Relaxed structures from a DFT study of Te on Si's site in Si (Fd-3m)

They can include metastable forms and reference structures, such as a clean host or a free molecule. Learned potentials proposed many of the starting structures, and made any amorphous part.

A periodic cell (Si53Te, charge +2), relaxed in r2SCAN:
54
Lattice="8.1665 -8.1665 0 8.1665 0 8.1665 0 -8.1665 8.1665" pbc="T T T"
Si 4.767 -3.4 2.038
Si 7.36 -6.008 2.183
Si 2.165 -0.803 2.184
Si 8.797 -10.233 3.43
Si 6.097 -7.539 3.431
Si 3.401 -4.765 3.383
Si 4.775 -6.102 4.739
Si 2.063 -3.391 4.738
Si 7.47 -3.408 4.739
Si 4.759 -0.697 4.74
Si 7.483 -8.851 4.793
Si 10.21 -6.122 4.79
Si 8.825 -12.89 6.086
Si 6.117 -10.217 6.142
Si 11.562 -10.196 6.12
Si 3.445 -7.511 6.085
Si 8.847 -7.486 6.135
Si 6.137 -4.77 6.12
Si 2.225 -5.945 7.324
Si 7.311 -0.852 7.334
Si 4.767 -3.398 7.444
Si 7.497 -11.557 7.492
Si 4.779 -8.835 7.493
Si 10.208 -8.845 7.478
Si 7.489 -6.123 7.477
Si 12.917 -6.134 7.493
Si 10.198 -3.411 7.493
Te 8.856 -15.644 8.786
Si 6.105 -12.911 8.826
Si 3.425 -10.226 8.826
Si 8.852 -10.195 8.846
Si 6.14 -7.48 8.846
Si 11.555 -7.489 8.848
Si 8.844 -4.774 8.847
Si 11.617 -12.883 8.897
Si 14.248 -10.249 8.901
Si 10.208 -11.54 10.204
Si 7.49 -8.844 10.195
Si 12.896 -8.85 10.206
Si 4.795 -6.124 10.204
Si 10.207 -6.124 10.197
Si 7.484 -3.434 10.206
Si 11.596 -15.604 11.597
Si 8.892 -12.906 11.594
Si 14.287 -12.929 11.597
Si 6.131 -10.202 11.551
Si 11.569 -10.213 11.597
Si 8.847 -7.485 11.552
Si 12.929 -11.571 12.943
Si 10.195 -8.833 12.913
Si 7.5 -6.136 12.913
Si 14.254 -15.626 14.255
Si 11.573 -12.923 14.309
Si 8.87 -10.243 14.255

A periodic cell (Si53Te), relaxed in r2SCAN:
54
Lattice="8.1665 -8.1665 0 8.1665 0 8.1665 0 -8.1665 8.1665" pbc="T T T"
Si 4.759 -3.407 2.049
Si 7.284 -5.934 2.186
Si 2.226 -0.876 2.178
Si 8.818 -10.24 3.439
Si 6.093 -7.519 3.438
Si 3.404 -4.765 3.421
Si 7.481 -8.854 4.761
Si 4.761 -6.124 4.77
Si 10.199 -6.131 4.764
Si 2.045 -3.407 4.769
Si 7.471 -3.417 4.765
Si 4.746 -0.694 4.765
Si 8.81 -12.914 6.116
Si 6.121 -10.211 6.137
Si 11.554 -10.206 6.145
Si 3.42 -7.523 6.116
Si 8.839 -7.493 6.133
Si 6.125 -4.777 6.145
Si 7.301 -0.868 7.308
Si 2.17 -5.996 7.354
Si 7.474 -11.566 7.488
Si 4.769 -8.858 7.488
Si 10.199 -8.85 7.492
Si 7.484 -6.131 7.491
Si 12.918 -6.123 7.491
Si 4.75 -3.416 7.48
Si 10.21 -3.414 7.49
Si 6.083 -12.896 8.839
Si 3.437 -10.247 8.838
Te 8.81 -15.689 8.858
Si 11.581 -12.918 8.908
Si 8.834 -10.21 8.856
Si 14.251 -10.247 8.906
Si 6.125 -7.497 8.855
Si 11.559 -7.486 8.856
Si 8.848 -4.773 8.855
Si 10.194 -11.562 10.219
Si 7.472 -8.861 10.209
Si 12.906 -8.851 10.216
Si 4.773 -6.137 10.218
Si 10.213 -6.119 10.212
Si 7.484 -3.425 10.216
Si 11.582 -15.641 11.602
Si 8.855 -12.916 11.604
Si 14.284 -12.937 11.596
Si 6.114 -10.216 11.585
Si 11.56 -10.217 11.596
Si 8.841 -7.492 11.56
Si 12.923 -11.576 12.948
Si 10.195 -8.85 12.917
Si 7.483 -6.137 12.917
Si 14.253 -15.637 14.274
Si 11.559 -12.941 14.309
Si 8.863 -10.246 14.274

A periodic cell (Si53Te, charge +1, atomic moments summing to 0.3 μB), relaxed in r2SCAN:
54
Lattice="8.1665 -8.1665 0 8.1665 0 8.1665 0 -8.1665 8.1665" pbc="T T T"
Si 4.766 -3.393 2.037
Si 7.316 -5.949 2.177
Si 2.21 -0.838 2.175
Si 8.815 -10.224 3.427
Si 6.099 -7.513 3.428
Si 3.405 -4.754 3.396
Si 4.77 -6.102 4.75
Si 2.057 -3.388 4.748
Si 4.76 -0.686 4.749
Si 7.486 -8.84 4.767
Si 10.207 -6.116 4.767
Si 7.474 -3.398 4.751
Si 8.825 -12.89 6.096
Si 6.125 -10.203 6.131
Si 11.562 -10.191 6.127
Si 3.436 -7.503 6.097
Si 8.847 -7.479 6.126
Si 6.134 -4.763 6.127
Si 2.203 -5.957 7.332
Si 7.325 -0.834 7.33
Si 7.489 -11.551 7.483
Si 4.778 -8.838 7.483
Si 10.207 -8.837 7.479
Si 7.491 -6.118 7.479
Si 12.922 -6.118 7.483
Si 4.765 -3.394 7.459
Si 10.208 -3.402 7.485
Te 8.844 -15.644 8.835
Si 6.094 -12.889 8.824
Si 3.437 -10.229 8.826
Si 8.847 -10.193 8.845
Si 6.135 -7.479 8.845
Si 11.562 -7.476 8.845
Si 8.851 -4.764 8.845
Si 11.603 -12.888 8.896
Si 14.258 -10.234 8.896
Si 10.204 -11.541 10.207
Si 7.484 -8.843 10.197
Si 12.907 -8.838 10.206
Si 4.787 -6.12 10.205
Si 10.213 -6.113 10.199
Si 7.49 -3.417 10.205
Si 11.595 -15.615 11.594
Si 8.873 -12.896 11.595
Si 14.292 -12.923 11.588
Si 6.126 -10.2 11.562
Si 11.568 -10.202 11.59
Si 8.848 -7.478 11.552
Si 12.93 -11.563 12.938
Si 10.199 -8.83 12.913
Si 7.496 -6.125 12.912
Si 14.261 -15.622 14.262
Si 11.569 -12.922 14.299
Si 8.87 -10.23 14.263

A periodic cell (Si53Te), relaxed in r2SCAN:
54
Lattice="8.1665 -8.1665 0 8.1665 0 8.1665 0 -8.1665 8.1665" pbc="T T T"
Si 7.358 -5.98 2.148
Si 4.776 -3.391 2.056
Si 2.186 -0.809 2.146
Si 8.833 -10.23 3.416
Si 6.103 -7.502 3.414
Si 3.407 -4.761 3.406
Si 7.486 -8.847 4.75
Si 4.746 -0.672 4.75
Si 4.769 -6.117 4.761
Si 10.21 -6.119 4.756
Si 2.05 -3.399 4.762
Si 7.493 -3.416 4.75
Si 8.824 -12.917 6.107
Si 6.128 -10.205 6.128
Si 11.563 -10.194 6.13
Si 3.417 -7.51 6.106
Si 8.848 -7.484 6.12
Si 6.138 -4.768 6.128
Si 7.107 -1.063 7.055
Si 2.123 -6.046 7.386
Si 7.488 -11.562 7.486
Si 4.773 -8.844 7.485
Si 10.209 -8.838 7.482
Si 7.495 -6.122 7.481
Si 12.932 -6.099 7.485
Si 4.742 -3.423 7.465
Si 10.234 -3.4 7.484
Te 8.71 -15.79 8.769
Si 3.441 -10.225 8.849
Si 6.133 -7.482 8.85
Si 11.574 -7.473 8.843
Si 8.861 -4.759 8.842
Si 6.106 -12.894 8.85
Si 11.568 -12.931 8.874
Si 14.243 -10.255 8.876
Si 8.85 -10.201 8.85
Si 10.206 -11.563 10.206
Si 7.484 -8.849 10.204
Si 12.93 -8.846 10.194
Si 4.771 -6.124 10.205
Si 10.215 -6.118 10.2
Si 7.489 -3.402 10.194
Si 11.569 -15.626 11.576
Si 8.868 -12.928 11.577
Si 14.295 -12.923 11.567
Si 6.134 -10.196 11.595
Si 11.574 -10.206 11.566
Si 8.849 -7.484 11.562
Si 12.933 -11.566 12.928
Si 10.213 -8.852 12.905
Si 7.481 -6.12 12.905
Si 14.23 -15.607 14.24
Si 8.894 -10.268 14.24
Si 11.575 -12.926 14.3

A periodic cell (Si53Te), relaxed in r2SCAN:
54
Lattice="8.1665 -8.1665 0 8.1665 0 8.1665 0 -8.1665 8.1665" pbc="T T T"
Si 7.406 -6.044 2.144
Si 4.783 -3.391 2.071
Si 2.13 -0.763 2.14
Si 8.831 -10.241 3.424
Si 6.095 -7.511 3.426
Si 3.406 -4.766 3.411
Si 7.488 -8.853 4.767
Si 4.769 -6.119 4.773
Si 10.211 -6.125 4.773
Si 2.053 -3.404 4.774
Si 7.49 -3.431 4.75
Si 4.737 -0.677 4.75
Si 8.827 -12.927 6.117
Si 6.126 -10.212 6.139
Si 11.566 -10.198 6.139
Si 3.414 -7.513 6.114
Si 8.848 -7.49 6.134
Si 6.14 -4.773 6.139
Si 6.844 -1.332 6.781
Si 2.117 -6.059 7.417
Si 7.49 -11.568 7.501
Si 4.771 -8.847 7.501
Si 10.205 -8.848 7.49
Si 7.492 -6.134 7.49
Si 12.928 -6.107 7.498
Si 4.751 -3.42 7.473
Si 10.232 -3.409 7.499
Te 8.665 -15.834 8.717
Si 6.113 -12.913 8.865
Si 11.576 -12.93 8.876
Si 3.429 -10.224 8.866
Si 8.851 -10.208 8.865
Si 14.266 -10.242 8.869
Si 6.131 -7.487 8.864
Si 11.567 -7.481 8.852
Si 8.858 -4.771 8.851
Si 10.209 -11.573 10.213
Si 7.479 -8.859 10.217
Si 12.932 -8.854 10.193
Si 4.767 -6.128 10.213
Si 10.209 -6.129 10.216
Si 7.487 -3.408 10.195
Si 11.554 -15.622 11.579
Si 8.877 -12.951 11.58
Si 14.295 -12.925 11.571
Si 6.135 -10.2 11.617
Si 11.579 -10.212 11.57
Si 8.844 -7.495 11.575
Si 12.936 -11.57 12.933
Si 10.207 -8.865 12.918
Si 7.476 -6.131 12.919
Si 14.215 -15.61 14.246
Si 8.896 -10.292 14.245
Si 11.58 -12.924 14.309

A periodic cell (Si127Te), relaxed in r2SCAN:
128
Lattice="10.8887 -10.8887 0 10.8887 0 10.8887 0 -10.8887 10.8887" pbc="T T T"
Si 7.471 -6.112 2.038
Si 4.776 -3.414 2.035
Si 9.993 -8.617 2.216
Si 2.269 -0.9 2.213
Si 11.563 -12.971 3.436
Si 8.809 -10.215 3.435
Si 6.128 -7.486 3.402
Si 3.406 -4.76 3.4
Si 10.211 -11.569 4.758
Si 7.474 -8.841 4.776
Si 12.933 -8.846 4.758
Si 4.763 -6.127 4.753
Si 10.203 -6.114 4.776
Si 2.049 -3.416 4.776
Si 7.487 -3.401 4.751
Si 4.774 -0.687 4.775
Si 11.568 -15.657 6.132
Si 8.848 -12.932 6.122
Si 14.289 -12.928 6.127
Si 6.123 -10.213 6.132
Si 11.572 -10.208 6.124
Si 3.405 -7.487 6.124
Si 8.85 -7.49 6.128
Si 6.125 -4.764 6.119
Si 10.207 -14.289 7.482
Si 7.49 -11.573 7.483
Si 12.932 -11.571 7.486
Si 4.767 -8.844 7.479
Si 10.209 -8.847 7.485
Si 15.65 -8.845 7.482
Si 2.047 -6.124 7.48
Si 7.487 -6.128 7.48
Si 12.932 -6.129 7.481
Si 4.761 -3.402 7.48
Si 10.202 -3.408 7.477
Si 7.482 -0.69 7.476
Si 11.542 -18.353 8.822
Si 14.291 -15.653 8.847
Si 8.839 -15.644 8.843
Si 6.136 -12.941 8.844
Si 11.566 -12.929 8.847
Si 17.011 -12.932 8.847
Si 3.425 -10.237 8.822
Si 8.85 -10.212 8.846
Si 14.29 -10.205 8.845
Si 6.126 -7.488 8.847
Si 11.573 -7.488 8.845
Si 8.848 -4.768 8.846
Si 10.052 -0.84 10.031
Si 2.174 -8.716 10.067
Si 10.202 -17 10.197
Si 7.485 -14.295 10.211
Si 12.93 -14.289 10.202
Si 4.781 -11.578 10.196
Si 10.206 -11.573 10.208
Si 15.648 -11.57 10.201
Si 7.489 -8.849 10.203
Si 12.932 -8.846 10.206
Si 18.362 -8.841 10.195
Si 4.77 -6.12 10.201
Si 10.21 -6.13 10.201
Si 15.654 -6.125 10.208
Si 7.477 -3.414 10.2
Si 12.939 -3.417 10.194
Si 8.795 -18.321 11.537
Si 3.457 -12.983 11.535
Te 11.553 -21.114 11.614
Si 14.315 -18.353 11.597
Si 6.122 -15.655 11.577
Si 17.012 -15.655 11.576
Si 11.563 -15.646 11.566
Si 19.709 -12.961 11.592
Si 8.845 -12.933 11.571
Si 14.29 -12.93 11.568
Si 6.133 -10.216 11.566
Si 11.569 -10.209 11.569
Si 17.003 -10.202 11.564
Si 8.849 -7.488 11.568
Si 14.293 -7.484 11.568
Si 11.578 -4.774 11.563
Si 12.927 -17.001 12.928
Si 10.202 -14.291 12.93
Si 15.65 -14.29 12.928
Si 7.487 -11.576 12.931
Si 12.93 -11.572 12.929
Si 18.365 -11.563 12.924
Si 4.778 -8.853 12.928
Si 10.208 -8.848 12.929
Si 15.65 -8.841 12.93
Si 7.488 -6.129 12.928
Si 12.938 -6.127 12.93
Si 10.217 -3.415 12.925
Si 14.335 -21.09 14.325
Si 17.016 -18.375 14.297
Si 11.58 -18.33 14.328
Si 8.846 -15.659 14.29
Si 14.292 -15.65 14.297
Si 19.736 -15.654 14.293
Si 6.118 -12.932 14.289
Si 11.569 -12.934 14.291
Si 17.014 -12.931 14.293
Si 8.845 -10.21 14.291
Si 14.293 -10.21 14.29
Si 11.57 -7.486 14.29
Si 10.204 -11.575 15.645
Si 12.935 -8.844 15.646
Si 15.651 -17.016 15.651
Si 12.925 -14.295 15.654
Si 18.375 -14.292 15.65
Si 15.653 -11.568 15.651
Si 7.484 -8.853 15.653
Si 10.211 -6.126 15.65
Si 17.011 -21.101 17.023
Si 14.292 -18.374 17.014
Si 19.731 -18.372 17.01
Si 11.565 -15.655 17.023
Si 17.012 -15.654 17.015
Si 8.847 -12.933 17.011
Si 14.295 -12.938 17.009
Si 11.569 -10.211 17
Si 18.373 -17.014 18.374
Si 15.652 -14.294 18.375
Si 12.932 -11.572 18.353
Si 10.208 -8.848 18.353
Si 19.707 -21.074 19.701
Si 17.003 -18.368 19.732
Si 14.299 -15.667 19.731
Si 11.595 -12.961 19.701

A periodic cell (Si127Te, charge +1, atomic moments summing to 0.3 μB), relaxed in r2SCAN:
128
Lattice="10.8887 -10.8887 0 10.8887 0 10.8887 0 -10.8887 10.8887" pbc="T T T"
Si 7.471 -6.11 2.044
Si 4.78 -3.417 2.044
Si 10.019 -8.652 2.205
Si 2.235 -0.871 2.205
Si 11.551 -12.969 3.439
Si 8.809 -10.227 3.438
Si 6.125 -7.486 3.401
Si 3.403 -4.763 3.401
Si 10.211 -11.567 4.774
Si 7.473 -8.838 4.777
Si 12.93 -8.847 4.772
Si 4.765 -6.124 4.757
Si 10.2 -6.111 4.778
Si 2.051 -3.416 4.778
Si 7.487 -3.402 4.757
Si 4.778 -0.688 4.778
Si 11.564 -15.653 6.13
Si 8.844 -12.934 6.129
Si 14.29 -12.928 6.13
Si 6.125 -10.214 6.129
Si 11.57 -10.207 6.135
Si 3.404 -7.485 6.121
Si 8.85 -7.488 6.13
Si 6.125 -4.763 6.122
Si 10.209 -14.289 7.487
Si 7.489 -11.569 7.488
Si 12.932 -11.571 7.49
Si 4.776 -8.838 7.474
Si 10.207 -8.845 7.49
Si 15.649 -8.848 7.487
Si 2.051 -6.114 7.474
Si 7.487 -6.124 7.481
Si 12.929 -6.128 7.487
Si 4.765 -3.402 7.481
Si 10.2 -3.413 7.473
Si 7.475 -0.689 7.473
Si 11.544 -18.343 8.816
Si 8.841 -15.645 8.846
Si 14.291 -15.647 8.848
Si 6.133 -12.937 8.846
Si 11.567 -12.928 8.85
Si 17.009 -12.93 8.848
Si 3.435 -10.233 8.816
Si 8.85 -10.21 8.85
Si 14.289 -10.206 8.85
Si 6.131 -7.486 8.848
Si 8.848 -4.768 8.848
Si 11.571 -7.488 8.85
Si 10.055 -0.834 10.049
Si 2.187 -8.702 10.061
Si 10.207 -16.995 10.206
Si 7.487 -14.291 10.212
Si 12.932 -14.286 10.205
Si 4.783 -11.57 10.207
Si 10.208 -11.569 10.21
Si 15.647 -11.571 10.204
Si 7.492 -8.845 10.205
Si 12.931 -8.847 10.209
Si 18.357 -8.845 10.206
Si 4.777 -6.112 10.198
Si 10.206 -6.13 10.204
Si 15.652 -6.126 10.211
Si 7.473 -3.415 10.198
Si 12.932 -3.419 10.205
Si 8.8 -18.326 11.543
Si 3.451 -12.977 11.543
Te 11.564 -21.103 11.589
Si 14.324 -18.342 11.6
Si 6.124 -15.654 11.571
Si 17.013 -15.653 11.581
Si 11.566 -15.639 11.569
Si 19.703 -12.963 11.6
Si 8.848 -12.93 11.571
Si 14.29 -12.928 11.572
Si 6.14 -10.211 11.57
Si 11.569 -10.209 11.571
Si 16.999 -10.205 11.568
Si 8.85 -7.488 11.572
Si 14.291 -7.486 11.57
Si 11.572 -4.778 11.568
Si 12.927 -16.994 12.929
Si 10.205 -14.287 12.933
Si 15.65 -14.289 12.93
Si 7.491 -11.573 12.933
Si 12.929 -11.569 12.93
Si 18.356 -11.564 12.928
Si 4.784 -8.851 12.929
Si 10.209 -8.848 12.93
Si 15.648 -8.843 12.933
Si 7.489 -6.128 12.93
Si 12.935 -6.129 12.933
Si 10.213 -3.421 12.929
Si 14.332 -21.078 14.328
Si 17.017 -18.371 14.3
Si 11.588 -18.333 14.329
Si 8.848 -15.653 14.291
Si 19.732 -15.656 14.299
Si 14.295 -15.649 14.3
Si 6.125 -12.929 14.291
Si 11.571 -12.93 14.293
Si 17.01 -12.934 14.3
Si 8.848 -10.207 14.293
Si 14.291 -10.21 14.292
Si 11.568 -7.486 14.292
Si 10.205 -11.573 15.646
Si 12.934 -8.843 15.647
Si 15.653 -17.013 15.656
Si 12.928 -14.291 15.653
Si 18.374 -14.292 15.655
Si 15.651 -11.567 15.653
Si 7.487 -8.849 15.653
Si 10.211 -6.127 15.653
Si 17.012 -21.092 17.019
Si 14.294 -18.371 17.019
Si 19.731 -18.37 17.013
Si 11.573 -15.653 17.019
Si 17.013 -15.653 17.02
Si 8.847 -12.93 17.011
Si 14.296 -12.936 17.013
Si 11.569 -10.209 16.999
Si 18.374 -17.013 18.378
Si 15.653 -14.292 18.378
Si 12.929 -11.567 18.355
Si 10.21 -8.849 18.355
Si 19.702 -21.072 19.702
Si 17.005 -18.369 19.734
Si 14.297 -15.662 19.734
Si 11.594 -12.964 19.701

A periodic cell (Si127Te, charge +2), relaxed in r2SCAN:
128
Lattice="10.8887 -10.8887 0 10.8887 0 10.8887 0 -10.8887 10.8887" pbc="T T T"
Si 7.469 -6.108 2.059
Si 4.782 -3.421 2.059
Si 10.052 -8.691 2.195
Si 2.2 -0.839 2.198
Si 11.539 -12.969 3.444
Si 8.81 -10.239 3.443
Si 6.115 -7.49 3.402
Si 3.4 -4.774 3.402
Si 10.209 -11.57 4.79
Si 7.472 -8.834 4.78
Si 12.93 -8.849 4.79
Si 4.767 -6.123 4.766
Si 10.194 -6.111 4.781
Si 2.057 -3.418 4.78
Si 7.484 -3.406 4.767
Si 4.78 -0.696 4.781
Si 11.559 -15.651 6.125
Si 8.84 -12.938 6.135
Si 14.289 -12.928 6.135
Si 6.128 -10.219 6.125
Si 11.569 -10.209 6.142
Si 3.403 -7.487 6.117
Si 8.85 -7.49 6.135
Si 6.125 -4.765 6.127
Si 10.21 -14.29 7.493
Si 7.489 -11.569 7.493
Si 12.931 -11.57 7.496
Si 4.784 -8.833 7.469
Si 10.208 -8.848 7.496
Si 15.649 -8.849 7.493
Si 2.057 -6.106 7.469
Si 7.486 -6.125 7.485
Si 12.929 -6.129 7.494
Si 4.765 -3.404 7.485
Si 10.194 -3.422 7.469
Si 7.467 -0.696 7.469
Si 11.542 -18.333 8.808
Si 8.842 -15.649 8.846
Si 14.291 -15.644 8.85
Si 6.13 -12.937 8.846
Si 3.445 -10.235 8.809
Si 8.848 -4.773 8.85
Si 11.568 -12.929 8.852
Si 17.005 -12.93 8.85
Si 8.849 -10.21 8.852
Si 14.289 -10.207 8.852
Si 6.135 -7.487 8.85
Si 11.57 -7.489 8.852
Si 2.189 -8.699 10.059
Si 10.06 -0.829 10.056
Si 10.213 -16.992 10.214
Si 7.491 -14.288 10.214
Si 12.933 -14.285 10.209
Si 4.786 -11.565 10.214
Si 10.211 -11.568 10.212
Si 15.645 -11.573 10.21
Si 18.351 -8.852 10.213
Si 7.494 -8.845 10.21
Si 12.929 -8.85 10.212
Si 4.781 -6.109 10.197
Si 10.206 -6.133 10.21
Si 15.648 -6.13 10.215
Si 7.47 -3.419 10.196
Si 12.927 -3.426 10.213
Si 8.804 -18.333 11.54
Si 3.446 -12.974 11.541
Te 11.569 -21.101 11.587
Si 14.329 -18.338 11.597
Si 6.125 -15.653 11.56
Si 17.014 -15.653 11.582
Si 11.573 -15.639 11.571
Si 19.7 -12.967 11.597
Si 8.851 -12.927 11.571
Si 14.29 -12.93 11.575
Si 6.14 -10.205 11.571
Si 11.569 -10.209 11.571
Si 16.999 -10.213 11.572
Si 8.849 -7.488 11.575
Si 14.288 -7.49 11.572
Si 11.566 -4.779 11.572
Si 12.93 -16.995 12.931
Si 10.211 -14.285 12.932
Si 15.65 -14.29 12.933
Si 7.494 -11.567 12.932
Si 12.929 -11.568 12.93
Si 18.354 -11.571 12.932
Si 15.646 -8.85 12.933
Si 4.785 -8.848 12.931
Si 10.21 -8.849 12.931
Si 7.489 -6.128 12.933
Si 12.928 -6.133 12.933
Si 10.208 -3.424 12.931
Si 14.33 -21.068 14.333
Si 17.019 -18.37 14.301
Si 11.599 -18.338 14.333
Si 19.73 -15.659 14.302
Si 8.85 -15.643 14.29
Si 14.296 -15.648 14.301
Si 6.136 -12.928 14.29
Si 11.572 -12.928 14.292
Si 17.008 -12.937 14.302
Si 8.851 -10.206 14.292
Si 14.289 -10.211 14.292
Si 11.567 -7.489 14.292
Si 10.209 -11.57 15.648
Si 12.931 -8.847 15.649
Si 15.654 -17.013 15.657
Si 12.928 -14.288 15.653
Si 18.373 -14.294 15.658
Si 15.649 -11.568 15.654
Si 7.49 -8.85 15.653
Si 10.21 -6.13 15.654
Si 17.011 -21.086 17.015
Si 14.298 -18.368 17.023
Si 19.731 -18.37 17.014
Si 11.58 -15.656 17.014
Si 17.013 -15.653 17.019
Si 8.849 -12.93 17.005
Si 14.296 -12.936 17.014
Si 11.57 -10.209 17.002
Si 18.374 -17.014 18.379
Si 15.653 -14.292 18.378
Si 12.927 -11.566 18.359
Si 10.212 -8.851 18.357
Si 19.693 -21.069 19.697
Si 17.008 -18.369 19.734
Si 14.298 -15.658 19.734
Si 11.597 -12.973 19.697

A periodic cell (Si127Te), relaxed in r2SCAN:
128
Lattice="10.8887 -10.8887 0 10.8887 0 10.8887 0 -10.8887 10.8887" pbc="T T T"
Si 4.774 -3.415 2.049
Si 7.474 -6.114 2.05
Si 10.034 -8.675 2.228
Si 2.209 -0.848 2.207
Si 11.541 -12.961 3.432
Si 8.812 -10.235 3.437
Si 6.121 -7.49 3.401
Si 3.399 -4.768 3.4
Si 10.206 -11.572 4.782
Si 7.474 -8.845 4.774
Si 12.933 -8.846 4.78
Si 4.762 -6.128 4.763
Si 10.203 -6.114 4.774
Si 2.045 -3.414 4.771
Si 7.485 -3.404 4.763
Si 4.774 -0.687 4.773
Si 11.562 -15.653 6.122
Si 8.84 -12.937 6.128
Si 14.288 -12.929 6.124
Si 6.124 -10.213 6.122
Si 11.57 -10.208 6.13
Si 3.402 -7.489 6.123
Si 8.848 -7.489 6.124
Si 6.123 -4.766 6.123
Si 10.208 -14.293 7.488
Si 7.485 -11.57 7.486
Si 12.931 -11.571 7.488
Si 4.775 -8.845 7.474
Si 10.207 -8.848 7.488
Si 15.654 -8.849 7.487
Si 2.047 -6.115 7.475
Si 7.486 -6.127 7.485
Si 12.93 -6.125 7.486
Si 4.762 -3.404 7.485
Si 10.202 -3.415 7.475
Si 7.474 -0.691 7.475
Si 11.551 -18.344 8.812
Si 8.844 -15.654 8.842
Si 14.291 -15.652 8.847
Si 6.13 -12.937 8.84
Si 11.569 -12.931 8.846
Si 17.009 -12.932 8.847
Si 3.437 -10.233 8.81
Si 8.846 -10.21 8.845
Si 14.291 -10.208 8.845
Si 6.125 -7.488 8.846
Si 11.569 -7.487 8.844
Si 8.847 -4.767 8.846
Si 2.214 -8.69 10.047
Si 10.046 -0.859 10.043
Si 10.21 -17.005 10.209
Si 7.489 -14.292 10.208
Si 12.932 -14.291 10.207
Si 4.78 -11.572 10.204
Si 10.21 -11.569 10.205
Si 15.648 -11.572 10.207
Si 18.364 -8.851 10.209
Si 7.487 -8.848 10.205
Si 12.929 -8.849 10.204
Si 4.775 -6.115 10.205
Si 10.207 -6.13 10.205
Si 15.652 -6.13 10.207
Si 7.477 -3.413 10.202
Si 12.932 -3.421 10.205
Si 8.811 -18.34 11.549
Si 3.435 -12.964 11.541
Te 11.558 -21.093 11.57
Si 14.326 -18.342 11.591
Si 6.124 -15.654 11.558
Si 17.015 -15.651 11.57
Si 11.568 -15.644 11.569
Si 19.702 -12.966 11.593
Si 8.85 -12.929 11.564
Si 14.29 -12.931 11.568
Si 6.134 -10.211 11.567
Si 11.569 -10.209 11.566
Si 17.003 -10.208 11.568
Si 8.847 -7.489 11.567
Si 14.289 -7.49 11.564
Si 11.571 -4.776 11.566
Si 12.931 -17.002 12.93
Si 10.207 -14.287 12.932
Si 15.651 -14.292 12.928
Si 7.492 -11.572 12.931
Si 12.929 -11.571 12.929
Si 18.36 -11.57 12.929
Si 4.779 -8.848 12.93
Si 10.208 -8.849 12.928
Si 15.646 -8.847 12.933
Si 7.487 -6.128 12.928
Si 12.932 -6.132 12.932
Si 10.209 -3.421 12.929
Si 14.322 -21.071 14.322
Si 17.019 -18.372 14.292
Si 11.593 -18.34 14.326
Si 19.731 -15.658 14.292
Si 8.849 -15.649 14.289
Si 14.294 -15.648 14.291
Si 6.128 -12.929 14.288
Si 11.57 -12.93 14.289
Si 17.009 -12.934 14.291
Si 8.849 -10.208 14.288
Si 14.289 -10.211 14.289
Si 11.568 -7.49 14.289
Si 15.653 -17.013 15.649
Si 12.928 -14.294 15.65
Si 18.372 -14.294 15.65
Si 10.207 -11.573 15.649
Si 15.653 -11.57 15.649
Si 7.487 -8.851 15.65
Si 12.933 -8.848 15.649
Si 10.21 -6.128 15.65
Si 17.015 -21.093 17.012
Si 14.297 -18.369 17.017
Si 19.734 -18.375 17.006
Si 11.571 -15.652 17.012
Si 17.013 -15.654 17.011
Si 8.848 -12.932 17.009
Si 14.294 -12.935 17.001
Si 11.57 -10.21 17.003
Si 18.377 -17.017 18.37
Si 15.651 -14.291 18.369
Si 12.933 -11.573 18.359
Si 10.209 -8.85 18.362
Si 19.702 -21.08 19.7
Si 17.014 -18.373 19.73
Si 14.297 -15.658 19.728
Si 11.593 -12.968 19.697
